Crystal record: YAsS2 (Cm)

YAsS2 was built from ScBiS2 (P1) by replacing Bi by As, then replacing Sc by Y.

Method
We optimised the atoms and lattice with plane-wave PBEsol in our DFT code, keeping the symmetry. We then ran the hybrid HSE06 (our DFT code) on the result. For comparison we relaxed it with the machine-learned potential PET-MAD-S 1.6+D3(BJ).

Computing times, on virtual CPUs of a shared AMD EPYC server
Method | k-points | One run
PBEsol (our DFT code) | 7×4×3 | 48 s on 1 CPU
r2SCAN (our DFT code) | 7×4×3 | 36 s on 1 CPU
mTASK (VASP) | 7×4×3 | not given
HSE06 (our DFT code) | 4×2×2 | 56 s on 1 CPU
HISS (our DFT code) | 4×2×2 | 71 s on 1 CPU
PET-MAD-S 1.6+D3(BJ) | n/a | under 1 s on 1 CPU
One run is the wall time to compute the 8-atom cell from scratch, at fixed geometry with those k-points, plus any analysis of its bands, orbitals and charges, which differs between methods.

The formation energy's elemental references include the S8 molecule.

Structure
The crystal is monoclinic, Cm (No. 8), with a = 15.734 Å, b = 3.888 Å, c = 6.915 Å, β = 99.3°. Its sites are S 2a (0.0529, 0, 0.058), 2a (0.2426, 0, 0.797), 2a (0.5457, 0, 0.614), 2a (0.7277, 0, 0.331); Y 2a (0.1359, 0, 0.449), 2a (0.6629, 0, 0.958); As 2a (0.9107, 0, 0.920), 2a (0.4019, 0, 0.674). Y has 6 S at 2.61 to 2.81 Å.

Properties
Band gap (eV): PBEsol gives 1.04, HSE06 gives 1.76
Formation energy (eV/atom): PBEsol gives −1.287, PET-MAD-S 1.6+D3(BJ) gives −1.537
Volume per atom (Å³): PBEsol gives 26.09, PET-MAD-S 1.6+D3(BJ) gives 26.71
Bulk modulus (GPa): PBEsol gives 35, PET-MAD-S 1.6+D3(BJ) gives 35
Harmonic-mean electron mass (m_e): PBEsol gives 0.448
Harmonic-mean hole mass (m_e): PBEsol gives 1.01

In PBEsol the gap is nearly direct; the valence edge is mainly As p and S p. mTASK in the program VASP disagrees on the harmonic-mean hole mass, giving 1.47 m_e. RPA@r2SCAN in the program VASP has no result, as it didn't converge within the allowed steps.

Stability
At 0 K, PBEsol finds no imaginary vibration at the zone centre.